Relaxed structures: Ni2AgRu4

In Ni2AgRu4, every Ni atom was replaced by Co or Ir. Each began in the structure of Ni2AgRu4, and the atoms and the lattice relaxed within its symmetry.

Ni2AgRu4 (Imm2), relaxed in PBEsol (VASP):
{"group": "Imm2", "cell": {"a": 2.675, "b": 3.644, "c": 18.719}, "sites": [["Ag", "2a", 0, 0, 0.4244], ["Ni", "2a", 0, 0, 0.145], ["Ni", "2a", 0, 0, 0.851], ["Ru", "2a", 0, 0, 0.011], ["Ru", "2a", 0, 0, 0.2794], ["Ru", "2a", 0, 0, 0.5752], ["Ru", "2a", 0, 0, 0.714]]}

Ir2AgRu4 (Imm2), held on the lattice of Ni2AgRu4, relaxed in PBEsol (VASP):
{"group": "Imm2", "cell": {"a": 2.675, "b": 3.644, "c": 18.719}, "sites": [["Ag", "2a", 0, 0, 0.4292], ["Ir", "2a", 0, 0, 0.1441], ["Ir", "2a", 0, 0, 0.853], ["Ru", "2a", 0, 0, 0.0053], ["Ru", "2a", 0, 0, 0.2827], ["Ru", "2a", 0, 0, 0.5723], ["Ru", "2a", 0, 0, 0.7135]]}
